Crystal record: PbB2S3F2 (P31m)

This crystal was derived from PbB2O3F2 (P31m) by replacing O by S.

Structure relaxed by r2SCAN+rVV10 in our DFT code. Also run on that structure: the hybrid HSE06 (VASP). Relaxed separately: rVV10 (our DFT code).

Computing times, on virtual CPUs of a shared AMD EPYC server
Method | k-points | One run
r2SCAN+rVV10 (our DFT code) | 7×7×6 | 33 s on 1 CPU
r2SCAN+rVV10 (VASP) | 7×7×6 | not given
rVV10 (our DFT code) | 7×7×6 | 24 s on 1 CPU
r2SCAN+rVV10 (our DFT code, second run) | 7×7×6 | 30 s on 1 CPU
HSE06 (VASP) | 4×4×3 | not given
DD-PBE0+SOC (our DFT code) | 4×4×3 | 2.4 min on 2 CPUs
HSE06+BSE (VASP) | 8×8×7 | not given
One run is the wall time to compute the 8-atom cell from scratch, at fixed geometry with those k-points, plus any analysis of its bands, orbitals and charges, which differs between methods. One run of DD-PBE0+SOC (our DFT code) leaves out the run for its permittivity. The time of a method with +BSE in its name includes its semilocal bands and screening, but not the run whose gap it borrows.

An atom moved by 1.1 Å as the cell relaxed, so its bonds may not be those that it was built with. Spin-orbit coupling is left out of the properties listed below, though the crystal holds Pb. The formation energy's elemental references include the S8 molecule.

The crystal is trigonal (P31m). Its primitive cell in POSCAR format:
PbB2S3F2
1.0
5.5869 0 0
-2.7934 4.8384 0
0 0 4.915
B S F Pb
2 3 2 1
Direct
0.3333 0.6667 0.521
0.6667 0.3333 0.521
0.3535 0 0.3761
0 0.3535 0.3761
0.6465 0.6465 0.3761
0.3333 0.6667 0.8046
0.6667 0.3333 0.8046
0 0 0.774

B has 1 F at 1.39 and 3 S at 1.94 Å; Pb has 3 S at 2.78 Å.

Property | r2SCAN+rVV10 | HSE06 | rVV10
Band gap (eV) | 3.41 | 4.08 | 2.85
Formation energy (eV/atom) | −1.420 | n/a | −1.333
Volume per atom (Å³) | 16.61 | n/a | 16.85
Bulk modulus (GPa) | n/a | n/a | 37
Harmonic-mean electron mass (m_e) | 0.938 | n/a | 1.036
Shear modulus (GPa) | n/a | n/a | 23

In r2SCAN+rVV10 the gap is indirect; the valence edge is mainly S p. BEEF-vdW in the program VASP disagrees on the volume per atom, giving 18.05 Å³. Excitons were added by the Bethe-Salpeter equation (HSE06+BSE, in VASP), on r2SCAN bands moved rigidly to the gap of HSE06. In tests, such excitons' binding energies lay 10 to 90% above those of published calculations. The ions are held still. In a polar crystal their screening weakens the real binding, at times severalfold if it is well under 1 eV. The equation's k-mesh and limited bands can put its refractive index 5% off, or 10% near the absorption edge. HSE06's gap is often 1 to 3 eV too narrow in a wide-gap crystal, and about 1 eV in a thin film, which puts the excitons too low by as much, and an index up to 15% too high. In HSE06+BSE, the lowest direct exciton's binding energy is 0.54 eV, the lowest bright exciton's energy is 4.10 eV and the mean refractive index at 589 nm is 2.47. The binding energy counts from the smallest direct gap, and that exciton is dark or weak.

At 0 K, r2SCAN+rVV10 finds no imaginary vibration at the zone centre.